Relaxed structures: TlBiSSe

In TlBiSSe, every S atom was replaced by O or Te. Each began in the structure of TlBiSSe, and the atoms and the lattice relaxed within its symmetry.

TlBiTeSe (P4/mmm), unstable to distortion according to a learned potential, relaxed in PBE (VASP):
{"group": "P4/mmm", "cell": {"a": 4.455, "c": 6.351}, "sites": [["Bi", "1d", 0.5, 0.5, 0.5], ["Se", "1b", 0, 0, 0.5], ["Te", "1c", 0.5, 0.5, 0], ["Tl", "1a", 0, 0, 0]]}
